Cubic CaAl2GeO6 from first principles

CaAl2GeO6 was built from PbTi2SnO6 (Fm-3m; itself made from PbTiO3 by substitution) by replacing Pb by Ba, then replacing Ba by Ca, then replacing Sn by Ge, then replacing Ti by Al.

Structure relaxed by PBEsol in the program Quantum ESPRESSO. Relaxed separately: the machine-learned potential PET-OMat-S.

Computing times, on virtual CPUs of a shared server
Method | k-points | One run
PBEsol (Quantum ESPRESSO) | 8×8×8 | 1.9 min on 1 CPU
PET-OMat-S | n/a | under 1 s on 1 CPU
One run is the wall time to compute the 10-atom cell from scratch, at fixed geometry with those k-points, plus any analysis of its bands, orbitals and charges, which differs between methods.

A machine-learned potential finds that this structure, once disturbed, distorts and gains at least 442 meV per atom. The density of states is a broadened average over interpolated bands, and can be 20% or more from the value at the Fermi level itself.

{"space_group": "Fm-3m (No. 225)", "abc_angstrom": [7.405, 7.405, 7.405], "angles": [90, 90, 90], "sites": [["O", "24d", 0, 0.25, 0.25], ["Al", "8c", 0.25, 0.25, 0.25], ["Ge", "4b", 0, 0, 0.5], ["Ca", "4a", 0, 0, 0]]}

At 0 K, PET-OMat-S finds it unstable, with imaginary vibration at the zone centre (down to 227i cm⁻¹).

Property | Method and value
Formation energy (eV/atom) | PBEsol gives −2.159
Volume per atom (Å³) | PBEsol gives 10.15, PET-OMat-S gives 10.52
Bulk modulus (GPa) | PET-OMat-S gives 150
Density of states at E_F (states/eV per atom) | PBEsol gives 0.62

It has no band gap in PBEsol, and the states at the Fermi level are mainly O p.